Trigonal Bi3SbS6 from first principles

Bi3SbS6 was derived from Bi3SbTe6 (Pm; itself made from Bi2Te3 by substitution) by rearranging the Sb and Bi atoms into a pattern of space group R-3m, then replacing Te by S.

How was it computed?
Structure relaxed by PBE+D3(BJ) in our DFT code. Also run on that structure: the hybrid PBE0@PBE (GPAW). Relaxed separately: the machine-learned potential MACE-MPA-0+D3(BJ).

Computing times, on virtual CPUs of a shared Intel Xeon (Granite Rapids) server
Method | k-points | One run
PBE+D3(BJ) (our DFT code) | 3×3×3 | 94 s on 1 CPU
r2SCAN+D3(BJ) (VASP) | 3×3×3 | not given
PBE0@PBE (GPAW) | 2×2×2 | not given
MACE-MPA-0+D3(BJ) | n/a | under 1 s on 1 CPU
One run is the wall time to compute the 20-atom cell from scratch, at fixed geometry with those k-points, plus any analysis of its bands, orbitals and charges, which differs between methods.

Spin-orbit coupling is left out of the properties listed below, though the crystal holds Bi. The formation energy's elemental references include the S8 molecule.

What does the calculation predict?
Band gap (eV): PBE+D3(BJ) gives 0.39, PBE0@PBE gives 1.38
Formation energy (eV/atom): PBE+D3(BJ) gives −0.450, MACE-MPA-0+D3(BJ) gives −0.452
Volume per atom (Å³): PBE+D3(BJ) gives 25.04, MACE-MPA-0+D3(BJ) gives 25.26
Bulk modulus (GPa): PBE+D3(BJ) gives 37, MACE-MPA-0+D3(BJ) gives 31
Harmonic-mean electron mass (m_e): PBE+D3(BJ) gives 0.195

In PBE+D3(BJ) the gap is direct; the valence edge is mainly S p; the conduction edge is mainly Bi p and S s.

What is known of its stability?
At 0 K, PBE+D3(BJ) finds no imaginary vibration at the zone centre.

Where are the atoms?
data_Bi3SbS6
_symmetry_space_group_name_H-M 'R-3m'
_symmetry_Int_Tables_number 166
_cell_length_a 7.963
_cell_length_b 7.963
_cell_length_c 27.358
_cell_angle_alpha 90
_cell_angle_beta 90
_cell_angle_gamma 120
loop_
_atom_site_label
_atom_site_fract_x
_atom_site_fract_y
_atom_site_fract_z
Sb1 0 0 0.4003
Bi1 0.3353 0.1676 0.0673
S1 0.1728 0.3455 0.1194
S2 0 0.5 0
S3 0 0 0.2118
S4 0 0 0